Computed properties of RhAlCl6 (C2)

The starting structure is a calculated one from the Open Quantum Materials Database.

The geometry is from HSE06+D3 (VASP, 450 eV cutoff) under symmetry constraints. Values from r2SCAN+D3(BJ) (our DFT code) and the machine-learned potential SevenNet-0+D3(BJ) follow a separate relaxation.

Computing times, on virtual CPUs of a shared AMD EPYC server
Method | k-points | One run
HSE06+D3 (VASP) | 2×2×2 | not given
r2SCAN+D3(BJ) (our DFT code) | 5×5×5 | 77 s on 1 CPU
r2SCAN (GPAW) | 5×5×5 | not given
mBEEF (VASP) | 5×5×5 | not given
DD-RSH-CAM (our DFT code) | 3×3×3 | 64 s on 1 CPU
HSE06+BSE (VASP) | 6×6×5 | not given
SevenNet-0+D3(BJ) | n/a | under 1 s on 1 CPU
PBEsol+DMFT (w2dynamics) | 6×6×6 | not given
One run is the wall time to compute the 8-atom cell from scratch, at fixed geometry with those k-points, plus any analysis of its bands, orbitals and charges, which differs between methods. One run of DD-RSH-CAM (our DFT code) leaves out the run for its permittivity. Semilocal runs correct the energies, forces and stresses of HSE06+D3 (VASP) for a coarse k-mesh, and a single run's time leaves them out. The time of a method with +BSE in its name includes its semilocal bands and screening, but not the run whose gap it borrows. DMFT's k-points and times are for primitive cells, which can have fewer atoms, and one run covers its bands and all the iterations of its loop.

HSE06+D3 (VASP): In tests on layered crystals, this functional mostly had a layer's own lattice within 1%, but put the layers 2 to 3% too far apart. The HSE06+D3 k-mesh is coarse, which can put its gap about 0.1 eV off.

data_RhAlCl6
_symmetry_space_group_name_H-M 'C2'
_symmetry_Int_Tables_number 5
_cell_length_a 5.948
_cell_length_b 10.299
_cell_length_c 6.227
_cell_angle_alpha 90
_cell_angle_beta 107.77
_cell_angle_gamma 90
loop_
_atom_site_label
_atom_site_fract_x
_atom_site_fract_y
_atom_site_fract_z
Al1 0 0.0001 0
Cl1 0.2139 0.1658 0.2222
Cl2 0.2496 0.4892 0.2206
Cl3 0.2472 0.8452 0.2208
Rh1 0 0.3333 0

At 0 K, HSE06+D3 finds no imaginary vibration at the zone centre.

Band gap (eV): HSE06+D3 gives 3.60, r2SCAN+D3(BJ) gives 2.18
Formation energy (eV/atom): r2SCAN+D3(BJ) gives −1.386, SevenNet-0+D3(BJ) gives −1.233
Volume per atom (Å³): HSE06+D3 gives 22.70, r2SCAN+D3(BJ) gives 22.07, SevenNet-0+D3(BJ) gives 22.39
Bulk modulus (GPa): SevenNet-0+D3(BJ) gives 17
Shear modulus (GPa): SevenNet-0+D3(BJ) gives 10

In HSE06+D3 the gap is indirect; the valence edge is mainly Rh d and Cl p. The hybrid DD-RSH-CAM in our DFT code disagrees on the band gap, giving 5.44 eV. Local-orbital LDA in the program SIESTA disagrees on the volume per atom, giving 20.48 Å³. Dynamical mean-field theory (PBEsol+DMFT in w2dynamics; U = 4.5 eV and J = 0.67 eV on Rh d; a static U of 4 eV on Cl p) describes the paramagnet at 600 K. Such results depend on U and J, and a gap is typically 0.6 eV off. The paramagnet is an insulator, whose states are 65% Rh d just below the gap and 55% just above. It has a gap of about 2.2 eV and no large unscreened d moment. Excitons were added by the Bethe-Salpeter equation (HSE06+BSE, in VASP), on r2SCAN bands moved rigidly to the gap of HSE06+D3. In tests, such excitons' binding energies lay 10 to 90% above those of published calculations. The ions are held still. In a polar crystal their screening weakens the real binding, at times severalfold if it is well under 1 eV. HSE06's gap is often 1 to 3 eV too narrow in a wide-gap crystal, and about 1 eV in a thin film, which puts the excitons too low by as much, and an index up to 15% too high. In HSE06+BSE, the lowest direct exciton's binding energy is 2.46 eV and the lowest bright exciton's energy is 3.04 eV. The binding energy counts from the smallest direct gap, and that exciton is dark or weak.